Relaxed structures: Sr6AgIn

In Sr6AgIn, a fraction x of the In atoms was replaced by Mg. Every composition used one cell of 16 atoms with 2 of these sites, and the atoms and the lattice relaxed.

Sr6AgIn (Fmmm), relaxed in r2SCAN (VASP):
{"group": "Fmmm", "cell": {"a": 8.126, "b": 8.131, "c": 21.138}, "sites": [["Ag", "4a", 0, 0, 0], ["In", "4b", 0, 0, 0.5], ["Sr", "8i", 0, 0, 0.2523], ["Sr", "16j", 0.25, 0.25, 0.0904]]}

Sr6AgIn (started in Fmmm), relaxed in PBEsol (VASP) (doubtful: it relaxed to a cell whose proportions differ from the given one's by over 8%):
{"group": "I4/mmm", "cell": {"a": 5.649, "c": 20.592}, "sites": [["Ag", "2a", 0, 0, 0], ["In", "2b", 0, 0, 0.5], ["Sr", "4e", 0, 0, 0.2524], ["Sr", "8g", 0, 0.5, 0.0919]]}

Sr6AgMg (Fmmm), relaxed in r2SCAN (VASP):
{"group": "Fmmm", "cell": {"a": 8.217, "b": 8.218, "c": 21.046}, "sites": [["Ag", "4a", 0, 0, 0], ["Mg", "4b", 0, 0, 0.5], ["Sr", "8i", 0, 0, 0.2526], ["Sr", "16j", 0.25, 0.25, 0.0934]]}

Sr6AgMg (Fmmm), relaxed in PBEsol (VASP) (doubtful: it relaxed to a cell whose proportions differ from the given one's by over 8%):
{"group": "Fmmm", "cell": {"a": 8.067, "b": 8.069, "c": 20.451}, "sites": [["Ag", "4a", 0, 0, 0], ["Mg", "4b", 0, 0, 0.5], ["Sr", "8i", 0, 0, 0.2522], ["Sr", "16j", 0.25, 0.25, 0.095]]}
